Relaxed structures: ZrTiSe4

In ZrTiSe4, one Se atom in 16 (next to 1 Ti and 2 Zr) was replaced by Cl or As. All runs used one cell of 24 atoms, in which the atoms and the lattice relaxed.

Cl substituting for Se (next to 1 Ti and 2 Zr) in ZrTiSe4 (P2/m), 1 in 16, relaxed in r2SCAN+D3(BJ):
24
Lattice="-6.3284 0 -6.1243 6.3588 0 -6.1075 0.0152 -7.3099 -6.1159" pbc="T T T"
Se 4.172 -7.267 -13.747
Cl 1.116 -5.482 -13.668
Ti -3.143 -5.482 -12.255
Zr -0.052 -3.601 -12.198
Ti 3.36 -5.482 -12.14
Se 2.208 -7.293 -10.725
Se -1.104 -5.482 -10.657
Se -4.132 -3.656 -10.73
Se 2.208 -3.672 -10.725
Se -1.103 -1.808 -10.659
Se 5.286 -5.482 -10.633
Se 1.171 -5.482 -7.737
Se -5.205 -1.865 -7.722
Se 1.139 -1.79 -7.714
Se -2.162 -0.012 -7.653
Se -2.187 -3.697 -7.64
Se 4.181 -3.643 -7.645
Zr 0.068 -3.65 -6.164
Zr -6.275 -0.005 -6.172
Ti -3.184 -1.886 -6.127
Ti 3.159 -1.769 -6.118
Zr -0.067 -0.054 -6.082
Se -4.147 0.001 -4.614
Se -1.119 -1.847 -4.543

Cl substituting for Se (next to 1 Ti and 2 Zr) in ZrTiSe4 (P2/m), 1 in 16, relaxed in rVV10:
24
Lattice="-6.3994 0 -6.1486 6.43 0 -6.1316 0.0153 -7.3927 -6.1401" pbc="T T T"
Se 4.222 -7.347 -13.824
Cl 1.122 -5.545 -13.734
Ti -3.181 -5.545 -12.306
Zr -0.068 -3.641 -12.255
Ti 3.417 -5.545 -12.179
Se 2.228 -7.372 -10.748
Se -1.115 -5.545 -10.676
Se -4.178 -3.696 -10.747
Se 2.228 -3.717 -10.748
Se -1.114 -1.829 -10.678
Se 5.353 -5.545 -10.646
Se 1.182 -5.545 -7.791
Se -5.265 -1.885 -7.779
Se 1.15 -1.811 -7.77
Se -2.208 -3.742 -7.692
Se 4.226 -3.683 -7.703
Se -2.189 -0.013 -7.711
Zr 0.081 -3.688 -6.185
Zr -6.334 -0.008 -6.193
Ti -3.224 -1.928 -6.149
Ti 3.191 -1.768 -6.14
Zr -0.083 -0.055 -6.114
Se -4.193 0 -4.607
Se -1.129 -1.867 -4.537

As substituting for Se (next to 1 Ti and 2 Zr) in ZrTiSe4 (P2/m), 1 in 16, relaxed in r2SCAN+D3(BJ):
24
Lattice="-6.3467 0 -6.013 6.3693 0 -5.9883 0.0113 -7.3314 -6.0006" pbc="T T T"
As 1.192 -5.499 -13.58
Se -2.176 -7.323 -13.518
Zr 0.045 -7.313 -12.014
Zr 6.36 -7.329 -11.979
Ti -3.158 -5.499 -12.005
Ti 3.144 -5.499 -12.026
Zr 0.045 -3.684 -12.014
Se -4.147 -7.322 -10.487
Se -4.147 -3.675 -10.487
Se 2.222 -3.655 -10.484
Se -1.127 -5.499 -10.441
Se 5.251 -5.499 -10.414
Se -1.116 -1.844 -10.436
Se 1.144 -5.499 -7.556
Se -5.196 -1.826 -7.571
Se 1.162 -1.84 -7.559
Se 4.171 -3.674 -7.505
Se -2.181 -3.646 -7.518
Se 4.177 -0.02 -7.506
Zr -0.009 -3.668 -5.991
Ti -3.162 -1.817 -6.007
Ti 3.196 -1.849 -5.995
Se 2.211 -0.01 -4.483
Se -1.128 -1.821 -4.436

As substituting for Se (next to 1 Ti and 2 Zr) in ZrTiSe4 (P2/m), 1 in 16, relaxed in rVV10:
24
Lattice="-6.4159 0 -6.067 6.4369 0 -6.04 0.0105 -7.4127 -6.0535" pbc="T T T"
Se -2.197 -7.405 -13.654
As 1.202 -5.559 -13.723
Zr 0.043 -7.394 -12.116
Zr 6.423 -7.409 -12.084
Ti -3.194 -5.559 -12.111
Ti 3.171 -5.559 -12.134
Zr 0.043 -3.725 -12.116
Se -4.194 -7.402 -10.564
Se -4.194 -3.717 -10.564
Se 2.244 -3.696 -10.558
Se -1.138 -5.559 -10.514
Se 5.309 -5.559 -10.487
Se -1.125 -1.865 -10.51
Se -5.256 -1.848 -7.656
Se 1.154 -5.559 -7.641
Se -2.202 -3.687 -7.602
Se 4.219 -3.714 -7.587
Se 1.17 -1.859 -7.642
Se 4.224 -0.019 -7.589
Ti -3.199 -1.834 -6.061
Zr -0.013 -3.71 -6.044
Ti 3.227 -1.872 -6.048
Se -1.135 -1.842 -4.456
Se 2.233 -0.01 -4.504
